Computed properties of NiCo2Ge2 (P4/mbm)

This crystal was derived from PdCo2Ge2 (P4/mbm) by replacing Pd by Ni.

We optimised the atoms and lattice with plane-wave r2SCAN in VASP, keeping the symmetry. For comparison we relaxed it with PBEsol (GPAW), the machine-learned potential MACE-MPA-0 and GAM (VASP).

Computing times, on virtual CPUs of a shared Intel Xeon server
Method | k-points | One run
r2SCAN (VASP) | 5×5×12 | not given
r2SCAN (GPAW) | 5×5×12 | 1.7 min on 8 CPUs
PBEsol (GPAW) | 5×5×12 | 2.3 min on 2 CPUs
GAM (VASP) | 5×5×12 | not given
MACE-MPA-0 | n/a | under 1 s on 1 CPU
PBEsol+DMFT (w2dynamics) | 14×6×6 | not given
One run is the wall time to compute the 10-atom cell from scratch, at fixed geometry with those k-points, plus any analysis of its bands, orbitals and charges, which differs between methods. DMFT's k-points and times are for primitive cells, which can have fewer atoms, and one run covers its bands and all the iterations of its loop.

The properties listed below are for a state with no moment on Co or Ni. GAM is a nonseparable gradient functional of the Minnesota family, made for molecules, including those with transition metals. The density of states is a broadened average over interpolated bands, and can be 20% or more from the value at the Fermi level itself.

Method | Formation energy (eV/atom) | Volume per atom (Å³) | Density of states at E_F (states/eV per atom)
r2SCAN | 0.016 | 11.93 | 0.67
PBEsol | −0.164 | 11.91 | 0.71
MACE-MPA-0 | −0.102 | 12.20 | n/a
GAM | −0.188 | 11.96 | 0.77

It has no band gap in r2SCAN, and the states at the Fermi level are mainly Co d and Ni d. Dynamical mean-field theory (PBEsol+DMFT in w2dynamics; U = 7.3 eV and J = 0.88 eV on Co d; U = 8.5 eV and J = 0.93 eV on Ni d) describes the paramagnet at 600 K. Such results depend on U and J. The paramagnet is a Fermi liquid. It has a mass enhancement of 1.5 and no large unscreened d moment.

At 0 K, MACE-MPA-0 finds it unstable against strain.

The crystal is tetragonal (P4/mbm). Its primitive cell in extended XYZ format, in Å:
10
Lattice="6.6609 0 0 0 6.6609 0 0 0 2.6889" pbc="T T T"
Co 0.932 4.262 0
Co 5.729 2.399 0
Co 2.399 0.932 0
Co 4.262 5.729 0
Ge 2.277 5.608 1.344
Ge 4.383 1.053 1.344
Ge 1.053 2.277 1.344
Ge 5.608 4.383 1.344
Ni 0 0 1.344
Ni 3.33 3.33 1.344